Ba2Cu4Sn2SeS5Te2 (P1)

Ba2Cu4Sn2SeS5Te2 was modelled from BaAg2SnSe3Te (P1) by replacing 83.3% of the Se by S in an ordered pattern, then replacing Ag by Cu.

How was it computed?
PBEsol: plane-wave DFT (VASP), gave the structure
HSE06: hybrid DFT (VASP), at the PBEsol geometry

Computing times, on virtual CPUs of a shared Intel Xeon server
Method | k-points | One run
PBEsol (VASP) | 4×4×3 | not given
r2SCAN (GPAW) | 4×4×3 | 19 min on 8 CPUs
M06-SX (VASP) | 2×2×2 | not given
HSE06 (VASP) | 2×2×2 | not given
One run is the wall time to compute the 16-atom cell from scratch, at fixed geometry with those k-points, plus any analysis of its bands, orbitals and charges, which differs between methods.

An atom moved by 0.9 Å as the cell relaxed, so its bonds may not be those that it was built with. Spin-orbit coupling is left out of the properties listed below, though the crystal holds Te. The formation energy's elemental references include the S8 molecule.

Where are the atoms?
Triclinic, P1 (No. 1), with a = 6.647 Å, b = 7.540 Å, c = 8.022 Å, α = 88.2°, β = 88.6°, γ = 87.3°
S (0.719, 0.653, 0.820), (0.220, 0.165, 0.330), (0.763, 0.314, 0.503), (0.724, 0.827, 0.375), (0.216, 0.317, 0.878)
Se (0.249, 0.807, 0.985)
Cu (0.093, 0.096, 0.060), (0.595, 0.591, 0.554), (0.907, 0.075, 0.361), (0.514, 0.434, 0.874)
Sn (0.465, 0.962, 0.187), (0.990, 0.475, 0.678)
Te (0.236, 0.673, 0.481), (0.725, 0.163, 0.997)
Ba (0.953, 0.519, 0.170), (0.462, 0.021, 0.663)

What is known of its stability?
At 0 K, the machine-learned potential PET-OMat-S+D3(BJ) finds no imaginary vibration in a supercell of 32 atoms.

What does the calculation predict?
Property | Method and value
Band gap (eV) | PBEsol gives 0.66, HSE06 gives 1.54
Formation energy (eV/atom) | PBEsol gives −0.694
Volume per atom (Å³) | PBEsol gives 25.08

In PBEsol the gap is nearly direct; the valence edge is mainly Cu d and S p.